Relaxed structures from a DFT study of C on O's site in TiO2 (I41/amd)

They can include metastable forms and reference structures, such as a clean host or a free molecule. Learned potentials proposed many of the starting structures, and made any amorphous part.

A periodic cell (CO95Ti48, charge +2), relaxed in r2SCAN:
144
Lattice="0 -7.5551 9.58 0 7.5551 9.58 -11.3326 -7.5551 0" pbc="T T T"
O -3.622 -2.797 0.795
Ti -7.508 -4.736 1.185
O -1.733 -0.224 1.368
O -5.652 -4.656 1.591
O -3.662 -0.947 3.06
O -7.562 -4.691 3.18
O -3.776 -4.713 3.18
O -0.036 -1.019 3.164
Ti -9.424 -8.5 3.617
Ti -9.425 -4.713 3.62
Ti -5.656 -4.707 3.588
Ti -5.645 -0.943 3.592
Ti -1.866 -0.919 3.71
O -9.499 -6.607 3.997
O -5.685 -6.611 3.953
O -5.614 -2.815 3.991
O -1.888 -2.828 3.997
O -1.841 0.947 4.074
O -9.472 -8.499 5.572
O -9.471 -4.717 5.573
O -5.724 -4.708 5.554
O -1.913 -4.721 5.565
O -5.671 -0.939 5.559
O -1.916 -0.948 5.602
O -1.913 2.842 5.609
Ti -5.718 -6.609 5.932
Ti -9.455 -10.399 5.99
Ti -9.471 -6.609 5.989
Ti -1.907 -2.876 5.992
Ti -9.453 -2.816 5.991
Ti -5.683 -2.833 5.99
Ti -1.923 0.945 6.066
O -3.854 -6.595 6.31
O -7.606 -6.611 6.374
O -7.569 -2.817 6.398
O -3.791 -2.837 6.395
O -0.016 -2.839 6.405
O -3.795 0.944 6.412
O -0.027 0.945 6.419
O -0.015 4.727 6.409
O -2.021 -6.667 7.841
O -5.727 -6.613 7.916
O -9.464 -10.403 7.98
O -9.466 -6.614 7.98
O -9.461 -2.829 7.983
O -5.677 -2.844 7.981
O -1.893 -2.85 7.969
O -5.688 0.942 7.966
O -1.911 0.94 8.017
O -1.893 4.752 7.975
Ti -3.863 -6.613 8.31
Ti -7.569 -10.399 8.384
Ti -7.583 -6.617 8.378
Ti -7.566 -2.836 8.386
Ti -3.783 -2.838 8.376
Ti -0.011 -2.839 8.375
Ti -7.625 0.939 8.373
Ti -3.834 0.94 8.405
Ti -0.01 0.94 8.387
Ti -0.009 4.719 8.374
Ti -0.192 -6.615 8.467
O -3.822 -8.501 8.747
O -3.783 -4.731 8.746
O -7.571 -8.506 8.795
O -7.574 -4.727 8.795
O -7.565 -0.95 8.792
O -3.806 -0.957 8.801
O -0.001 -0.96 8.805
O -3.802 2.839 8.801
O -0.003 2.843 8.805
O -11.329 -12.304 8.862
O -11.305 -0.924 8.868
O -4.016 -6.614 10.296
O -7.614 -10.399 10.376
O -11.314 -6.614 10.38
O -7.543 -6.616 10.375
C -1.229 -6.609 10.372
O -3.629 -2.877 10.373
O -7.604 -2.833 10.376
O -0.071 -2.829 10.411
O -7.471 0.94 10.372
O -3.803 0.941 10.387
O -0.085 4.71 10.415
Ti -3.89 -8.469 10.717
Ti -3.881 -4.757 10.72
Ti -11.216 -12.177 10.8
Ti -7.596 -8.509 10.771
Ti -7.593 -4.725 10.771
Ti -11.216 -1.059 10.798
Ti -3.756 -0.958 10.774
Ti -7.505 -0.94 10.764
Ti -0.001 -0.918 10.8
Ti -3.756 2.844 10.773
Ti -0.002 2.795 10.801
O -1.737 -5.448 10.946
O -9.435 -12.432 11.176
O -5.671 -8.574 11.162
O -9.444 -8.506 11.199
O -9.444 -4.718 11.196
O -5.667 -4.661 11.16
O -5.65 -1.021 11.173
O -1.879 -0.916 11.181
O -9.432 -0.811 11.175
O -1.88 2.79 11.183
O -3.661 -4.716 12.643
O -0.038 -4.639 12.743
O -11.323 -8.502 12.775
O -7.521 -8.471 12.771
O -7.52 -4.751 12.77
O -11.323 -4.719 12.775
O -7.559 -0.968 12.762
O -3.775 -0.95 12.76
Ti -9.431 -8.473 13.202
Ti -9.429 -4.739 13.2
Ti -5.643 -4.726 13.17
Ti -5.654 -0.961 13.17
Ti -1.885 -0.941 13.165
Ti -1.886 2.831 13.165
Ti -1.864 -4.738 13.301
O -1.894 0.944 13.531
O -9.431 -10.377 13.581
O -9.452 -6.607 13.598
O -5.559 -6.612 13.552
O -5.617 -2.854 13.572
O -9.431 -2.836 13.577
O -1.891 -2.836 13.581
O -5.67 -4.73 15.139
O -5.712 -0.958 15.137
O -1.911 -0.943 15.142
O -9.474 -8.492 15.176
O -9.464 -4.721 15.173
Ti -1.925 0.947 15.527
Ti -9.52 -6.605 15.646
Ti -5.703 -6.611 15.583
Ti -5.684 -2.836 15.571
Ti -1.907 -2.782 15.579
O -7.58 -6.611 15.974
O -7.569 -2.843 15.976
O -3.79 -2.833 15.977
O -0.058 0.959 15.993
O -9.479 -6.612 17.587
O -5.68 -2.844 17.56
Ti -3.787 -2.833 17.958
O -7.566 -4.725 18.372

A periodic cell (CO95Ti48, charge +4), relaxed in r2SCAN:
144
Lattice="0 -7.5551 9.58 0 7.5551 9.58 -11.3326 -7.5551 0" pbc="T T T"
O -3.649 -2.793 0.8
Ti -7.507 -4.736 1.179
O -1.818 -0.193 1.292
O -5.667 -4.657 1.596
O -3.666 -0.953 3.062
O -0.11 -0.992 3.095
O -7.595 -4.715 3.175
O -3.791 -4.723 3.186
Ti -9.454 -8.496 3.607
Ti -9.455 -4.726 3.608
Ti -5.676 -4.717 3.592
Ti -5.683 -0.959 3.603
Ti -1.905 -0.955 3.783
O -9.547 -6.612 3.985
O -5.702 -6.614 3.965
O -1.895 -2.852 4.028
O -5.64 -2.829 3.995
O -1.872 0.939 4.078
O -9.478 -8.5 5.559
O -9.477 -4.725 5.558
O -5.699 -4.721 5.564
O -1.906 -4.744 5.594
O -1.906 -0.967 5.644
O -5.648 -0.948 5.557
O -1.905 2.846 5.645
Ti -5.734 -6.613 5.946
Ti -9.437 -10.394 5.984
Ti -9.466 -6.612 5.986
Ti -1.907 -2.913 6.024
Ti -9.434 -2.828 5.985
Ti -5.673 -2.846 5.995
Ti -5.633 0.939 5.974
Ti -1.902 0.939 6.073
O -7.6 -6.615 6.374
O -3.826 -6.614 6.353
O -0.005 -2.86 6.409
O -7.561 -2.838 6.392
O -3.783 -2.847 6.407
O -3.771 0.941 6.419
O -0.018 0.941 6.42
O -0.004 4.738 6.41
O -5.715 -6.609 7.927
O -9.455 -10.414 7.976
O -9.459 -6.618 7.975
O -1.914 -6.616 7.961
O -1.881 -2.888 7.992
O -9.454 -2.815 7.976
O -5.673 -2.847 7.985
O -5.662 0.94 7.962
O -1.895 0.939 8.024
O -1.881 4.773 7.992
Ti -3.853 -6.609 8.325
Ti -11.33 -10.39 8.353
Ti -7.559 -10.401 8.382
Ti -11.326 -6.617 8.386
Ti -7.575 -6.618 8.389
Ti -11.328 -2.842 8.351
Ti -7.558 -2.836 8.387
Ti -3.785 -2.838 8.388
Ti -7.538 0.938 8.374
Ti -3.803 0.942 8.425
O -11.278 -12.38 8.849
O -11.331 -8.529 8.802
O -7.573 -8.507 8.796
O -3.792 -8.49 8.759
O -11.331 -4.702 8.802
O -7.582 -4.728 8.796
O -3.785 -4.735 8.76
O -3.79 -0.959 8.806
O -11.275 -0.85 8.85
O -7.55 -0.946 8.783
O -3.788 2.842 8.805
O -4.098 -6.614 10.299
O -7.635 -10.406 10.371
O -11.327 -6.616 10.376
O -7.557 -6.617 10.379
O -3.656 -2.879 10.382
O -0.082 -2.855 10.401
O -7.628 -2.827 10.37
O -7.487 0.94 10.361
O -3.81 0.941 10.393
O -0.086 4.733 10.402
Ti -3.954 -8.47 10.725
C -1.219 -6.612 10.704
Ti -3.958 -4.751 10.729
Ti -11.204 -12.173 10.758
Ti -7.623 -8.52 10.763
Ti -7.63 -4.728 10.763
Ti -11.206 -1.061 10.757
Ti -3.772 -0.962 10.779
Ti -7.508 -0.948 10.759
Ti -0.026 -0.916 10.795
Ti -3.772 2.849 10.776
Ti -0.03 2.793 10.794
O -1.821 -5.485 10.873
O -9.456 -12.423 11.15
O -5.708 -8.607 11.17
O -9.47 -8.525 11.188
O -9.472 -4.703 11.188
O -5.712 -4.628 11.171
O -5.667 -1.017 11.178
O -1.895 -0.923 11.191
O -9.455 -0.814 11.151
O -1.895 2.8 11.191
O -3.666 -4.72 12.641
O -0.111 -4.681 12.674
O -7.547 -8.488 12.773
O -7.551 -4.742 12.774
O -7.595 -0.957 12.757
O -3.79 -0.949 12.767
O -0.012 -0.938 12.77
O -0.014 2.817 12.771
Ti -9.459 -8.504 13.181
Ti -9.464 -4.719 13.185
Ti -5.692 -4.717 13.185
Ti -5.676 -0.957 13.174
Ti -1.907 -0.939 13.173
Ti -1.91 2.818 13.175
Ti -1.907 -4.718 13.366
O -5.574 -6.614 13.544
O -9.483 -10.399 13.563
O -9.444 -6.613 13.566
O -9.485 -2.825 13.563
O -5.64 -2.845 13.576
O -1.896 -2.826 13.608
O -1.916 0.938 13.584
O -5.652 -4.727 15.139
O -5.698 -0.952 15.145
O -9.436 -8.506 15.153
O -9.434 -4.72 15.152
O -1.905 -0.934 15.174
Ti -9.368 -6.614 15.533
Ti -5.672 -2.828 15.574
Ti -1.906 -2.763 15.606
Ti -1.97 0.939 15.561
O -7.524 -6.618 15.943
O -0.003 0.941 15.914
O -7.562 -2.835 15.972
O -3.783 -2.828 15.985
O -9.422 -6.613 17.518
O -5.672 -2.832 17.565
Ti -11.328 -6.615 17.749
Ti -3.785 -2.83 17.968
O -7.548 -4.73 18.363

A periodic cell (CO95Ti48, charge -1, atomic moments summing to 0.6 μB), relaxed in r2SCAN:
144
Lattice="0 -7.5551 9.58 0 7.5551 9.58 -11.3326 -7.5551 0" pbc="T T T"
O -3.778 -2.835 0.791
Ti -7.556 -4.724 1.199
O -5.669 -4.719 1.605
O -1.897 -0.966 1.61
O -7.555 -4.728 3.186
O -3.784 -4.727 3.185
O 0.001 -1.052 3.234
O -3.781 -0.935 3.189
Ti -9.462 -8.5 3.595
Ti -9.458 -4.715 3.595
Ti -5.672 -4.722 3.594
Ti -1.878 -0.951 3.591
Ti -5.665 -0.943 3.593
O -9.474 -6.61 3.988
O -5.666 -6.61 4.002
O -5.668 -2.832 3.999
O -1.925 -2.842 4.002
O -1.858 0.944 3.986
O -9.428 -8.496 5.577
O -9.427 -4.721 5.577
O -5.662 -4.722 5.583
O -1.887 -4.723 5.587
O -5.671 -0.944 5.582
O -1.904 -0.946 5.578
O -1.904 2.83 5.578
Ti -9.442 -10.389 5.985
Ti -9.435 -6.608 5.981
Ti -5.648 -6.611 5.992
Ti -9.442 -2.829 5.985
Ti -5.665 -2.832 5.988
Ti -1.889 -2.837 5.984
Ti -1.895 0.941 5.979
O -7.544 -6.611 6.388
O -3.766 -6.61 6.402
O -7.55 -2.829 6.396
O -3.781 -2.834 6.396
O 0 -2.814 6.375
O -3.786 0.945 6.386
O 0.001 0.944 6.37
O 0 4.702 6.374
O -9.437 -10.367 7.967
O -9.432 -6.609 7.959
O -5.66 -6.611 7.978
O -1.881 -6.609 7.991
O -9.438 -2.854 7.968
O -5.665 -2.834 7.977
O -1.892 -2.823 7.969
O -5.671 0.944 7.976
O -1.897 0.943 7.959
O -1.892 4.711 7.969
Ti -7.557 -10.389 8.382
Ti -7.549 -6.613 8.378
Ti -3.764 -6.607 8.386
Ti -7.557 -2.837 8.383
Ti -3.775 -2.83 8.383
Ti 0 -2.815 8.377
Ti -7.57 0.941 8.383
Ti -3.782 0.947 8.375
Ti 0.001 0.944 8.352
Ti 0.001 4.704 8.376
Ti -0.003 -6.611 8.482
O -11.305 -12.231 8.768
O -11.321 -8.472 8.759
O -7.548 -8.5 8.79
O -3.773 -8.499 8.792
O -11.324 -4.75 8.759
O -7.548 -4.725 8.79
O -3.773 -4.719 8.792
O -11.309 -0.991 8.767
O -7.559 -0.948 8.79
O -3.779 -0.941 8.788
O -3.778 2.834 8.787
O -0.028 -2.744 10.337
O -0.006 0.945 10.349
O -0.022 4.633 10.336
O -7.561 -10.388 10.372
O -7.549 -6.612 10.368
O -3.77 -6.608 10.376
O -7.561 -2.837 10.373
O -3.777 -2.827 10.372
O -7.56 0.942 10.373
O -3.796 0.946 10.364
C -0.05 -6.61 10.519
Ti -11.326 -12.226 10.784
Ti -7.559 -8.5 10.78
Ti -3.776 -8.499 10.782
Ti -7.558 -4.727 10.781
Ti -3.773 -4.718 10.783
Ti -11.33 -0.995 10.784
Ti -7.559 -0.948 10.78
Ti -3.779 -0.939 10.779
Ti -0.005 -0.921 10.774
Ti -3.778 2.832 10.778
Ti -0.002 2.811 10.774
O -9.44 -12.271 11.186
O -9.443 -8.483 11.19
O -5.667 -8.503 11.185
O -9.442 -4.74 11.19
O -5.667 -4.719 11.186
O -1.896 -4.702 11.191
O -9.442 -0.949 11.186
O -5.67 -0.947 11.185
O -1.898 -0.915 11.191
O -1.897 2.806 11.191
O -7.554 -8.491 12.765
O -7.553 -4.729 12.765
O -3.78 -4.728 12.769
O 0.001 -4.613 12.815
O -7.556 -0.94 12.766
O -3.784 -0.939 12.765
O -0.003 -0.949 12.771
O -0.002 2.837 12.771
Ti -9.447 -8.492 13.176
Ti -9.445 -4.723 13.177
Ti -5.663 -4.722 13.172
Ti -1.873 -4.721 13.171
Ti -5.674 -0.944 13.173
Ti -1.893 -0.943 13.176
Ti -1.892 2.826 13.176
O -9.408 -10.379 13.582
O -9.439 -6.609 13.583
O -5.67 -6.61 13.581
O -9.41 -2.839 13.582
O -5.668 -2.833 13.579
O -1.925 -2.827 13.582
O -1.898 0.943 13.585
O -9.448 -8.498 15.167
O -9.447 -4.72 15.167
O -5.67 -4.722 15.163
O -5.663 -0.944 15.163
O -1.887 -0.946 15.167
Ti -9.48 -6.609 15.582
Ti -5.683 -6.61 15.571
Ti -5.665 -2.834 15.568
Ti -1.889 -2.834 15.564
Ti -1.853 0.942 15.579
O -0.001 0.945 15.94
O -7.566 -6.611 15.98
O -7.55 -2.837 15.975
O -3.781 -2.831 15.976
O -9.45 -6.612 17.569
O -5.665 -2.833 17.557
Ti -3.775 -2.831 17.962
O -7.559 -4.722 18.37

A periodic cell (CO95Ti48, charge +1, atomic moments summing to 0.7 μB), relaxed in r2SCAN:
144
Lattice="0 -7.5551 9.58 0 7.5551 9.58 -11.3326 -7.5551 0" pbc="T T T"
O -3.781 -2.829 0.793
Ti -0.004 -0.83 1.132
Ti -7.556 -4.727 1.218
O -5.674 -4.724 1.61
O -1.891 -0.895 1.597
O -7.525 -4.741 3.221
O -3.777 -4.713 3.18
O -3.773 -0.944 3.184
O -0.005 -0.899 3.166
Ti -9.469 -8.502 3.584
Ti -5.642 -4.721 3.612
Ti -5.654 -0.948 3.59
Ti -1.873 -0.934 3.58
Ti -9.366 -4.735 3.682
O -9.439 -6.612 4.022
O -5.658 -6.613 4.006
O -5.655 -2.832 4.008
O -1.881 -2.827 3.991
O -1.905 0.941 4.022
O -9.464 -8.508 5.592
O -9.395 -4.722 5.635
O -5.669 -4.72 5.592
O -1.897 -4.725 5.556
O -1.875 -0.952 5.593
O -5.654 -0.948 5.581
O -1.945 2.834 5.635
Ti -9.454 -10.397 5.978
Ti -9.439 -6.63 6.005
Ti -5.686 -6.616 5.985
Ti -9.432 -2.82 5.999
Ti -5.659 -2.829 5.997
Ti -1.889 -2.84 5.97
Ti -5.65 0.937 5.98
Ti -1.9 0.927 6.002
O -7.558 -6.629 6.406
O -3.802 -6.606 6.375
O -7.541 -2.811 6.408
O -3.76 -2.826 6.411
O -0.005 -2.824 6.383
O -3.781 0.924 6.405
O -0.004 0.975 6.395
O -0.002 4.721 6.383
O -1.891 -6.624 7.895
O -9.492 -10.505 7.994
O -9.447 -6.599 7.986
O -5.665 -6.624 7.985
O -1.851 -2.949 7.994
O -9.44 -2.844 7.98
O -5.652 -2.839 7.989
O -5.673 0.931 7.984
O -1.894 0.962 7.985
O -1.899 4.699 7.977
Ti -7.572 -10.407 8.392
Ti -7.551 -6.619 8.395
Ti -3.779 -6.607 8.378
Ti -11.331 -2.888 8.369
Ti -7.544 -2.832 8.389
Ti -3.767 -2.845 8.392
Ti -0.007 -2.623 8.363
Ti -7.553 0.942 8.378
Ti -3.786 0.942 8.394
Ti -0.004 1.021 8.358
O -0.006 -0.881 8.73
O -0.012 6.536 8.746
O -7.6 -8.514 8.786
O -3.767 -8.494 8.788
O -7.549 -4.725 8.789
O -3.768 -4.731 8.8
O -3.74 -0.956 8.787
O -7.566 -0.941 8.79
O -3.795 2.833 8.79
O -0.001 2.835 8.795
O 0.001 -5.345 9.306
C 0 -6.329 10.236
O -0.006 -2.795 10.269
O -7.554 -10.397 10.377
O -7.556 -6.617 10.372
O -3.758 -6.6 10.368
O -7.56 -2.832 10.374
O -3.79 -2.84 10.377
O -3.785 0.942 10.372
O -7.589 0.954 10.37
O -0.007 0.955 10.364
O -0.004 4.734 10.361
Ti -7.546 -8.507 10.775
Ti -3.769 -8.495 10.779
Ti -7.555 -4.721 10.766
Ti -3.794 -4.725 10.796
Ti -7.574 -0.942 10.78
Ti -3.797 -0.948 10.776
Ti -0.007 -0.87 10.818
Ti -3.792 2.838 10.766
Ti -0.007 2.895 10.8
Ti -0.008 -4.485 11.146
O -9.45 -8.513 11.176
O -5.665 -8.489 11.179
O -9.446 -4.717 11.174
O -5.671 -4.723 11.19
O -1.895 -0.957 11.177
O -9.451 -0.901 11.175
O -5.678 -0.933 11.181
O -1.897 2.843 11.173
O -9.44 -12.213 11.289
O -1.905 -4.662 11.286
O -7.55 -8.511 12.758
O -7.567 -4.711 12.761
O -3.821 -4.742 12.799
O -3.793 -0.956 12.758
O -0.006 -0.977 12.755
O -7.57 -0.943 12.765
O -0.006 2.836 12.76
O -0.006 -4.638 12.995
Ti -9.423 -8.519 13.164
Ti -9.448 -4.717 13.153
Ti -5.705 -4.717 13.193
Ti -1.921 -0.959 13.168
Ti -5.689 -0.945 13.171
Ti -1.899 2.845 13.151
Ti -1.984 -4.724 13.261
O -9.424 -6.614 13.532
O -1.918 0.938 13.531
O -9.397 -10.385 13.602
O -5.685 -6.614 13.585
O -9.465 -2.827 13.572
O -5.687 -2.831 13.588
O -1.949 -2.833 13.601
O -9.423 -8.499 15.149
O -9.442 -4.723 15.138
O -1.911 -0.946 15.149
O -5.669 -4.719 15.171
O -5.689 -0.947 15.162
Ti -9.384 -6.606 15.498
Ti -1.95 0.951 15.501
Ti -5.681 -2.827 15.577
Ti -1.906 -2.82 15.587
O -0.001 0.9 15.812
O -7.535 -6.603 15.955
O -7.581 -2.827 15.992
O -3.8 -2.808 15.987
O -9.446 -6.635 17.476
O -5.688 -2.839 17.57
Ti 0.001 0.697 17.695
Ti -3.793 -2.828 17.967
O -7.573 -4.735 18.381

A periodic cell (CO95Ti48, charge +3, atomic moments summing to 0.7 μB), relaxed in r2SCAN:
144
Lattice="0 -7.5551 9.58 0 7.5551 9.58 -11.3326 -7.5551 0" pbc="T T T"
O -3.63 -2.794 0.8
Ti -7.512 -4.733 1.185
O -1.746 -0.206 1.315
O -5.661 -4.655 1.596
O -3.659 -0.952 3.062
O -0.074 -1.01 3.136
O -7.582 -4.704 3.181
O -3.786 -4.72 3.187
Ti -9.442 -8.498 3.614
Ti -9.444 -4.72 3.614
Ti -5.669 -4.712 3.592
Ti -5.655 -0.949 3.596
Ti -1.881 -0.937 3.755
O -9.528 -6.609 3.991
O -5.696 -6.612 3.963
O -5.627 -2.82 3.994
O -1.895 -2.844 4.019
O -1.859 0.943 4.078
O -9.476 -8.499 5.568
O -9.476 -4.721 5.568
O -5.713 -4.714 5.562
O -1.912 -4.735 5.591
O -1.913 -0.958 5.63
O -5.662 -0.942 5.559
O -1.914 2.842 5.632
Ti -5.731 -6.611 5.94
Ti -9.445 -10.398 5.988
Ti -9.473 -6.611 5.987
Ti -1.912 -2.896 6.01
Ti -9.445 -2.824 5.988
Ti -5.681 -2.836 5.992
Ti -1.923 0.942 6.073
O -3.841 -6.611 6.338
O -7.606 -6.612 6.374
O -7.568 -2.823 6.394
O -3.79 -2.839 6.402
O -0.013 -2.843 6.408
O -3.793 0.942 6.417
O -0.027 0.944 6.42
O -0.013 4.724 6.411
O -5.73 -6.611 7.924
O -1.978 -6.624 7.927
O -9.459 -10.398 7.977
O -9.467 -6.615 7.978
O -1.89 -2.874 7.984
O -9.459 -2.831 7.979
O -5.679 -2.838 7.983
O -5.684 0.942 7.967
O -1.909 0.94 8.022
O -1.891 4.767 7.985
Ti -3.87 -6.612 8.315
Ti -7.566 -10.398 8.386
Ti -7.586 -6.617 8.385
Ti -0.083 -6.613 8.362
Ti -7.565 -2.837 8.388
Ti -3.789 -2.836 8.383
Ti -0.007 -2.822 8.357
Ti -7.593 0.938 8.377
Ti -3.827 0.942 8.415
Ti -0.008 0.941 8.384
Ti -0.005 4.701 8.357
O -7.573 -8.505 8.798
O -3.82 -8.497 8.752
O -7.577 -4.727 8.798
O -3.808 -4.729 8.751
O -3.803 -0.956 8.806
O -0.003 -0.962 8.805
O -7.565 -0.949 8.793
O -3.799 2.84 8.805
O -0.006 2.844 8.806
O -11.282 -12.321 8.862
O -11.275 -0.906 8.867
O -4.035 -6.614 10.299
O -7.62 -10.4 10.376
O -11.318 -6.614 10.379
O -7.553 -6.616 10.379
O -3.634 -2.877 10.38
O -7.612 -2.831 10.376
O -0.086 -2.824 10.414
O -7.488 0.94 10.371
O -3.812 0.942 10.392
O -0.091 4.705 10.418
C -1.191 -6.61 10.475
Ti -3.91 -8.468 10.721
Ti -3.91 -4.754 10.721
Ti -11.219 -12.145 10.778
Ti -7.605 -8.51 10.771
Ti -7.607 -4.723 10.771
Ti -11.218 -1.088 10.778
Ti -3.764 -0.958 10.78
Ti -7.51 -0.942 10.766
Ti -0.014 -0.907 10.81
Ti -3.765 2.846 10.778
Ti -0.015 2.785 10.813
O -1.752 -5.466 10.887
O -9.452 -12.416 11.167
O -5.681 -8.582 11.166
O -9.454 -8.513 11.198
O -9.455 -4.712 11.196
O -5.682 -4.652 11.165
O -5.659 -1.019 11.178
O -1.888 -0.908 11.192
O -9.448 -0.824 11.167
O -1.89 2.788 11.195
O -3.66 -4.718 12.642
O -0.078 -4.655 12.713
O -7.53 -8.478 12.773
O -7.531 -4.745 12.772
O -7.579 -0.961 12.762
O -3.784 -0.946 12.768
O -0.001 -0.939 12.777
O -0.001 2.822 12.778
Ti -9.438 -8.486 13.193
Ti -9.438 -4.731 13.196
Ti -5.655 -4.723 13.175
Ti -5.667 -0.958 13.173
Ti -1.898 -0.934 13.178
Ti -1.901 2.818 13.177
Ti -1.884 -4.728 13.34
O -5.567 -6.613 13.55
O -9.455 -10.387 13.573
O -9.45 -6.61 13.589
O -5.625 -2.851 13.574
O -9.456 -2.832 13.572
O -1.898 -2.827 13.6
O -1.903 0.942 13.575
O -5.665 -4.73 15.138
O -5.71 -0.956 15.142
O -9.468 -8.498 15.168
O -9.457 -4.721 15.166
O -1.905 -0.936 15.169
Ti -9.468 -6.614 15.598
Ti -5.685 -6.613 15.574
Ti -5.682 -2.834 15.572
Ti -1.912 -2.77 15.593
Ti -1.942 0.945 15.573
O -7.566 -6.616 15.964
O -7.567 -2.841 15.973
O -3.79 -2.831 15.982
O -0.037 0.949 15.994
O -9.458 -6.614 17.564
O -5.68 -2.841 17.562
Ti -3.79 -2.832 17.964
O -7.566 -4.727 18.372

A periodic cell (CO95Ti48, charge +6), relaxed in r2SCAN:
144
Lattice="0 -7.5551 9.58 0 7.5551 9.58 -11.3326 -7.5551 0" pbc="T T T"
O -3.648 -2.867 0.798
Ti -7.493 -4.732 1.168
O -1.742 -0.238 1.325
O -5.657 -4.679 1.59
O -3.665 -1.003 3.065
O -0.092 -1.002 3.123
O -7.58 -4.716 3.172
O -3.786 -4.738 3.172
Ti -9.422 -8.494 3.623
Ti -9.423 -4.724 3.626
Ti -5.669 -4.714 3.589
Ti -1.892 -0.964 3.79
O -9.537 -6.61 3.987
O -5.699 -6.615 3.97
O -1.888 -2.858 4.021
O -5.636 -2.829 3.984
O -1.895 0.94 4.056
O -5.655 -0.951 5.546
O -9.465 -8.504 5.567
O -9.466 -4.718 5.567
O -5.69 -4.723 5.562
O -1.907 -4.746 5.579
O -1.893 -0.971 5.644
O -1.892 2.851 5.646
Ti -5.773 -6.615 5.929
Ti -9.429 -10.402 5.979
Ti -9.472 -6.611 5.977
Ti -5.685 -2.854 5.983
Ti -1.893 -2.924 6.016
Ti -9.429 -2.815 5.979
Ti -5.631 0.938 5.957
Ti -1.896 0.941 6.054
O -3.817 -6.617 6.333
O -7.598 -6.613 6.367
O -0.003 -2.857 6.41
O -7.561 -2.836 6.388
O -3.778 -2.845 6.402
O -3.767 0.94 6.393
O -0.015 0.941 6.397
O -0.003 4.739 6.412
O -5.708 -6.614 7.94
O -1.899 -6.617 7.923
O -5.655 0.938 7.941
O -9.46 -10.457 7.981
O -9.464 -6.618 7.964
O -1.882 -2.969 7.992
O -5.666 -2.87 7.978
O -9.461 -2.768 7.982
O -1.891 0.938 8.002
O -1.881 4.849 7.993
Ti -3.829 -6.619 8.186
Ti -11.325 -10.373 8.344
Ti -11.325 -2.863 8.345
Ti -3.782 -2.831 8.34
Ti -7.559 -10.403 8.384
Ti -11.325 -6.619 8.355
Ti -7.581 -6.618 8.386
Ti -7.558 -2.828 8.382
Ti -7.532 0.939 8.367
Ti -3.8 0.937 8.369
O -7.596 -8.508 8.778
O -3.839 -8.433 8.846
O -3.835 -4.805 8.845
O -7.604 -4.723 8.778
O -3.777 -0.971 8.773
O -0.013 -0.982 8.777
O -7.53 -0.944 8.776
O -3.777 2.843 8.775
O -0.011 2.859 8.776
O -11.277 -12.463 8.935
O -11.279 -0.759 8.946
O -11.307 -6.618 10.342
O -7.605 -10.403 10.366
O -7.58 -6.615 10.364
O -7.602 -2.827 10.364
O -3.65 -2.818 10.376
O -0.077 -2.822 10.398
O -7.5 0.94 10.351
O -3.818 0.936 10.352
O -0.08 4.695 10.4
O -3.557 -6.615 10.621
Ti -7.653 -8.51 10.741
Ti -7.66 -4.719 10.736
Ti -7.495 -0.941 10.748
Ti -11.177 -12.095 10.799
Ti -3.979 -8.69 10.762
C -2.271 -6.635 10.805
Ti -3.989 -4.552 10.761
Ti -11.182 -1.145 10.802
Ti -3.772 -0.911 10.777
Ti -0.028 -0.893 10.792
Ti -3.772 2.779 10.779
Ti -0.03 2.764 10.793
O -1.691 -5.512 10.899
O -5.709 -8.531 11.134
O -5.715 -4.703 11.134
O -9.446 -12.403 11.152
O -9.475 -8.53 11.175
O -9.477 -4.7 11.176
O -5.658 -1.002 11.169
O -1.893 -0.897 11.176
O -9.447 -0.835 11.155
O -1.894 2.767 11.178
O -3.65 -4.676 12.632
O -0.092 -4.66 12.7
O -7.543 -8.494 12.755
O -7.545 -4.73 12.757
O -7.579 -0.954 12.753
O -3.784 -0.936 12.75
O -0.01 -0.932 12.757
O -0.011 2.813 12.758
Ti -9.457 -8.508 13.174
Ti -5.7 -8.505 13.19
Ti -9.461 -4.712 13.178
Ti -5.71 -4.722 13.192
Ti -5.667 -0.96 13.167
Ti -1.902 -0.942 13.154
Ti -1.904 2.824 13.156
Ti -1.887 -4.707 13.373
O -9.422 -6.611 13.538
O -5.553 -6.613 13.528
O -9.471 -10.396 13.563
O -9.475 -2.824 13.562
O -5.63 -2.845 13.563
O -1.89 -2.817 13.602
O -1.906 0.939 13.561
O -9.432 -8.502 15.138
O -9.431 -4.719 15.138
O -5.659 -4.725 15.125
O -5.69 -0.953 15.141
O -1.906 -0.93 15.159
Ti -9.33 -6.611 15.495
Ti -1.914 0.939 15.513
Ti -5.686 -2.822 15.562
Ti -1.893 -2.75 15.597
O -11.318 -6.616 15.857
O -7.509 -6.615 15.92
O -7.561 -2.836 15.968
O -3.779 -2.835 15.983
O -9.405 -6.613 17.477
O -5.666 -2.811 17.558
Ti -11.298 -6.614 17.695
Ti -3.784 -2.852 17.92
O -7.528 -4.732 18.355
